Relaxed structures: ScAl2In3N6

Films of ScAl2In3N6 with (010) faces were cut to different thicknesses. Each has the bulk's composition, and bare surfaces. Indices refer to the conventional cell of the ordered crystal (C2/m). On the hexagonal axes of the simpler crystal in which Sc and Al aren't told apart, (010) is of the type {11-20}. The in-plane lattice was held at the bulk's, and all atoms relaxed.

The (010) surface of ScAl2In3N6 (C2/m), 4.7 Å film, relaxed in PBEsol (Quantum ESPRESSO):
12
Lattice="5.4358 0 0 -1.7879 5.1185 0 0 0 16.2897" pbc="T T F"
In -0.894 2.559 6.408
N 1.15 1.15 6.607
N 2.498 3.968 6.607
Al 2.718 0 6.806
In 0 0 8.145
N 3.565 1.271 8.145
Sc 1.824 2.559 8.145
N 0.083 3.848 8.145
Al 2.718 0 9.484
N 1.15 1.15 9.683
N 2.498 3.968 9.683
In -0.894 2.559 9.882

The (010) surface of ScAl2In3N6 (C2/m), 9.4 Å film, relaxed in PBEsol (Quantum ESPRESSO):
24
Lattice="5.4358 0 0 -1.7879 5.1185 0 0 0 21.0017" pbc="T T F"
In -0.894 2.559 6.411
N 1.134 1.163 6.571
N 2.514 3.956 6.571
Al 2.718 0 6.877
In 0 0 8.007
N 3.595 1.279 8.043
Sc 1.824 2.559 7.975
N 0.053 3.839 8.043
In -0.894 2.559 9.701
N 1.081 1.233 9.8
N 2.567 3.885 9.8
Al 2.718 0 9.924
Al 1.824 2.559 11.077
N 3.461 1.326 11.202
N 0.187 3.792 11.202
In 0 0 11.301
Sc 2.718 0 13.027
N 0.947 1.28 12.959
In -0.894 2.559 12.994
N 2.701 3.839 12.959
Al 1.824 2.559 14.125
N 3.408 1.396 14.431
N 0.24 3.722 14.431
In 0 0 14.591

The (010) surface of ScAl2In3N6 (C2/m), 14.1 Å film, relaxed in PBEsol (Quantum ESPRESSO):
36
Lattice="5.4358 0 0 -1.7879 5.1185 0 0 0 25.7137" pbc="T T F"
In -0.894 2.559 6.417
N 1.128 1.179 6.588
N 2.52 3.94 6.588
Al 2.718 0 6.873
In 0 0 8.012
Sc 1.824 2.559 8.04
N 3.583 1.256 8.074
N 0.065 3.863 8.074
In -0.894 2.559 9.691
N 1.083 1.263 9.801
N 2.565 3.855 9.801
Al 2.718 0 9.85
N 3.486 1.286 11.211
Al 1.824 2.559 11.245
N 0.162 3.833 11.211
In 0 0 11.262
Sc 2.718 0 12.857
N 0.989 1.392 12.857
In -0.894 2.559 12.857
N 2.659 3.727 12.857
In 0 0 14.452
N 3.486 1.286 14.503
Al 1.824 2.559 14.469
N 0.162 3.833 14.503
Al 2.718 0 15.863
N 1.083 1.263 15.912
N 2.565 3.855 15.912
In -0.894 2.559 16.023
N 3.583 1.256 17.639
N 0.065 3.863 17.639
In 0 0 17.701
Sc 1.824 2.559 17.674
Al 2.718 0 18.841
N 1.128 1.179 19.126
N 2.52 3.94 19.126
In -0.894 2.559 19.297
